Crystal record: Ti5C2N3 (I4/mmm)

The starting structure is that of TiN (Fm-3m), with 2/5 of the N replaced by C in one ordered arrangement.

We optimised the atoms and lattice with plane-wave PBEsol in VASP, keeping the symmetry. For comparison we relaxed it with the machine-learned potential PET-OMat-S.

Computing times, on virtual CPUs of a shared server
Method | k-points | One run
PBEsol (VASP) | 10×10×10 | 3 min on 2 CPUs
r2SCAN (VASP) | 10×10×10 | 4.1 min on 4 CPUs
PET-OMat-S | n/a | under 1 s on 1 CPU
One run is the wall time to compute the 10-atom cell from scratch, at fixed geometry with those k-points, plus any analysis of its bands, orbitals and charges, which differs between methods.

The density of states is a broadened average over interpolated bands, and can be 20% or more from the value at the Fermi level itself. The formation energy's elemental references include diamond-cubic C. The k-mesh alone can make changes of about 3% in the density of states, so its trend here is hardly resolved.

The crystal is tetragonal, I4/mmm (No. 139), with a = 2.998 Å, c = 21.205 Å. Its sites are C 4e (0, 0, 0.1003); N 4e (0, 0, 0.2996), 2b (0, 0, 1/2); Ti 4e (0, 0, 0.1997), 4e (0, 0, 0.4001), 2a (0, 0, 0).

Property | PBEsol | PET-OMat-S
Formation energy (eV/atom) | −1.569 | −1.449
Bulk modulus (GPa) | n/a | 250
Density of states within 0.4 eV of E_F (states/eV per atom) | 0.33 | n/a

A sample of this composition has been made, with a cell that fits Fm-3m (Mathe et al., 2014).

At 0 K, PBEsol finds no imaginary vibration at the zone centre.